Ba2TiPbO6 (Amm2)

The starting structure is that of BaTiO3 (R3m), with half of the Ti replaced by Pb in one ordered arrangement.

Method
Structure relaxed by PBEsol in the program VASP. Also run on that structure: TPSS (VASP). Relaxed separately: the machine-learned potential MACE-MPA-0.

Computing times, on virtual CPUs of a shared server
Method | k-points | One run
PBEsol (VASP) | 7×7×3 | 5.3 min on 1 CPU
TPSS (VASP) | 7×7×3 | 7.3 min on 1 CPU
MACE-MPA-0 | n/a | under 1 s on 1 CPU
One run is the wall time to compute the 10-atom cell from scratch, at fixed geometry with those k-points, plus any analysis of its bands, orbitals and charges, which differs between methods.

A machine-learned potential finds that this structure, once disturbed, distorts and gains at least 7 meV per atom. Spin-orbit coupling is left out of the properties listed below, though the crystal holds Pb.

Structure
The crystal is orthorhombic, Amm2 (No. 38), with a = 8.143 Å, b = 5.939 Å, c = 6.005 Å. Its sites are O 4d (0, 0.250, 0.256), 4c (0.268, 0, 0.525), 4e (1/2, 0.236, 0.270); Ti 2b (1/2, 0, 0.467); Ba 4c (0.260, 0, 0.992); Pb 2a (0, 0, 0.505). Ti has 6 O at 1.83 to 2.40 Å; Pb has 6 O at 2.10 to 2.18 Å.

Stability
At 0 K, MACE-MPA-0 finds it unstable, with imaginary vibration in a supercell of 40 atoms (down to 116i cm⁻¹).

Properties
Property | PBEsol | MACE-MPA-0 | TPSS
Band gap (eV) | 0.69 | n/a | 0.83
Formation energy (eV/atom) | −2.484 | −2.515 | n/a
Volume per atom (Å³) | 14.52 | 15.28 | n/a
Bulk modulus (GPa) | n/a | 84 | n/a
Harmonic-mean electron mass (m_e) | 0.570 | n/a | 0.538
Harmonic-mean hole mass (m_e) | 1.22 | n/a | 1.22

In PBEsol the gap is indirect; the valence edge is mainly O p; the conduction edge is mainly O p and Pb s.